Relaxed structures: Cr3WTi2C6

A uniaxial stress strained Cr3WTi2C6 along [010]. Positive strain is tensile. Indices refer to the conventional cell of the ordered crystal (C2/m). On the hexagonal axes of the simpler crystal in which Ti and W aren't told apart, [010] is of the type <11-20>. The atoms and the rest of the lattice relaxed, so that the only stress is the imposed one.

Cr3WTi2C6 (C2/m), spin-polarized, relaxed in BEEF-vdW (VASP):
{"group": "C2/m", "cell": {"a": 5.246, "b": 9.085, "c": 5.096, "beta": 110.05}, "sites": [["C", "4i", 0.2457, 0.5, 0.2377], ["C", "8j", 0.2466, 0.1667, 0.2399], ["Cr", "2a", 0, 0, 0], ["Cr", "4g", 0, 0.3303, 0], ["Ti", "4h", 0, 0.1665, 0.5], ["W", "2d", 0, 0.5, 0.5]]}

Cr3WTi2C6 (C2/m), -1.5% uniaxial strain along [010], spin-polarized, relaxed in r2SCAN (VASP):
{"group": "C2/m", "cell": {"a": 5.286, "b": 8.982, "c": 5.127, "beta": 110.0}, "sites": [["C", "4i", 0.2461, 0.5, 0.2423], ["C", "8j", 0.2483, 0.1662, 0.243], ["Cr", "2a", 0, 0, 0], ["Cr", "4g", 0, 0.3317, 0], ["Ti", "4h", 0, 0.1666, 0.5], ["W", "2d", 0, 0.5, 0.5]]}

Cr3WTi2C6 (C2/m), -1.5% uniaxial strain along [010], spin-polarized, relaxed in PBEsol (VASP):
{"group": "C2/m", "cell": {"a": 5.176, "b": 8.775, "c": 5.062, "beta": 109.63}, "sites": [["C", "4i", 0.2435, 0.5, 0.2324], ["C", "8j", 0.2462, 0.1669, 0.239], ["Cr", "2a", 0, 0, 0], ["Cr", "4g", 0, 0.3243, 0], ["Ti", "4h", 0, 0.1655, 0.5], ["W", "2d", 0, 0.5, 0.5]]}

Cr3WTi2C6 (C2/m), -1.5% uniaxial strain along [010], spin-polarized, relaxed in BEEF-vdW (VASP):
{"group": "C2/m", "cell": {"a": 5.273, "b": 8.949, "c": 5.108, "beta": 109.95}, "sites": [["C", "4i", 0.2456, 0.5, 0.2375], ["C", "8j", 0.2469, 0.1668, 0.2398], ["Cr", "2a", 0, 0, 0], ["Cr", "4g", 0, 0.3293, 0], ["Ti", "4h", 0, 0.1663, 0.5], ["W", "2d", 0, 0.5, 0.5]]}

Cr3WTi2C6 (C2/m), -3% uniaxial strain along [010], spin-polarized, relaxed in r2SCAN (VASP):
{"group": "C2/m", "cell": {"a": 5.306, "b": 8.846, "c": 5.144, "beta": 109.93}, "sites": [["C", "4i", 0.2461, 0.5, 0.2421], ["C", "8j", 0.2483, 0.1664, 0.2427], ["Cr", "2a", 0, 0, 0], ["Cr", "4g", 0, 0.3315, 0], ["Ti", "4h", 0, 0.1664, 0.5], ["W", "2d", 0, 0.5, 0.5]]}

Cr3WTi2C6 (C2/m), -3% uniaxial strain along [010], spin-polarized, relaxed in PBEsol (VASP):
{"group": "C2/m", "cell": {"a": 5.196, "b": 8.641, "c": 5.076, "beta": 109.46}, "sites": [["C", "4i", 0.2441, 0.5, 0.2328], ["C", "8j", 0.2459, 0.1672, 0.2385], ["Cr", "2a", 0, 0, 0], ["Cr", "4g", 0, 0.3257, 0], ["Ti", "4h", 0, 0.1655, 0.5], ["W", "2d", 0, 0.5, 0.5]]}

Cr3WTi2C6 (C2/m), -3% uniaxial strain along [010], spin-polarized, relaxed in BEEF-vdW (VASP) (doubtful):
{"group": "C2/m", "cell": {"a": 5.298, "b": 8.812, "c": 5.123, "beta": 109.84}, "sites": [["C", "4i", 0.2455, 0.5, 0.2371], ["C", "8j", 0.2471, 0.167, 0.2395], ["Cr", "2a", 0, 0, 0], ["Cr", "4g", 0, 0.3283, 0], ["Ti", "4h", 0, 0.1661, 0.5], ["W", "2d", 0, 0.5, 0.5]]}

Cr3WTi2C6 (C2/m), -4.5% uniaxial strain along [010], spin-polarized, relaxed in r2SCAN (VASP):
{"group": "C2/m", "cell": {"a": 5.327, "b": 8.709, "c": 5.161, "beta": 109.84}, "sites": [["C", "4i", 0.2461, 0.5, 0.2418], ["C", "8j", 0.2484, 0.1667, 0.2422], ["Cr", "2a", 0, 0, 0], ["Cr", "4g", 0, 0.3311, 0], ["Ti", "4h", 0, 0.1662, 0.5], ["W", "2d", 0, 0.5, 0.5]]}

Cr3WTi2C6 (C2/m), -4.5% uniaxial strain along [010], spin-polarized, relaxed in PBEsol (VASP):
{"group": "C2/m", "cell": {"a": 5.215, "b": 8.508, "c": 5.091, "beta": 109.25}, "sites": [["C", "4i", 0.2448, 0.5, 0.2333], ["C", "8j", 0.2456, 0.1674, 0.2379], ["Cr", "2a", 0, 0, 0], ["Cr", "4g", 0, 0.3275, 0], ["Ti", "4h", 0, 0.1656, 0.5], ["W", "2d", 0, 0.5, 0.5]]}

Cr3WTi2C6 (C2/m), -4.5% uniaxial strain along [010], spin-polarized, relaxed in BEEF-vdW (VASP) (doubtful):
{"group": "C2/m", "cell": {"a": 5.32, "b": 8.676, "c": 5.138, "beta": 109.71}, "sites": [["C", "4i", 0.2456, 0.5, 0.237], ["C", "8j", 0.247, 0.1672, 0.2391], ["Cr", "2a", 0, 0, 0], ["Cr", "4g", 0, 0.3286, 0], ["Ti", "4h", 0, 0.166, 0.5], ["W", "2d", 0, 0.5, 0.5]]}

Cr3WTi2C6 (C2/m), -4.5% uniaxial strain along [010], other dimensions held, spin-polarized, relaxed in r2SCAN (VASP):
{"group": "C2/m", "cell": {"a": 5.266, "b": 8.709, "c": 5.112, "beta": 110.06}, "sites": [["C", "4i", 0.2463, 0.5, 0.241], ["C", "8j", 0.2477, 0.1669, 0.2415], ["Cr", "2a", 0, 0, 0], ["Cr", "4g", 0, 0.3311, 0], ["Ti", "4h", 0, 0.1663, 0.5], ["W", "2d", 0, 0.5, 0.5]]}

Cr3WTi2C6 (C2/m), -4.5% uniaxial strain along [010], other dimensions held, spin-polarized, relaxed in PBEsol (VASP):
{"group": "C2/m", "cell": {"a": 5.155, "b": 8.508, "c": 5.048, "beta": 109.79}, "sites": [["C", "4i", 0.2464, 0.5, 0.2352], ["C", "8j", 0.2446, 0.1681, 0.2372], ["Cr", "2a", 0, 0, 0], ["Cr", "4g", 0, 0.3319, 0], ["Ti", "4h", 0, 0.1659, 0.5], ["W", "2d", 0, 0.5, 0.5]]}

Cr3WTi2C6 (C2/m), -4.5% uniaxial strain along [010], other dimensions held, spin-polarized, relaxed in BEEF-vdW (VASP) (doubtful):
{"group": "C2/m", "cell": {"a": 5.247, "b": 8.676, "c": 5.095, "beta": 110.05}, "sites": [["C", "4i", 0.2457, 0.5, 0.236], ["C", "8j", 0.2465, 0.1674, 0.2387], ["Cr", "2a", 0, 0, 0], ["Cr", "4g", 0, 0.3286, 0], ["Ti", "4h", 0, 0.166, 0.5], ["W", "2d", 0, 0.5, 0.5]]}
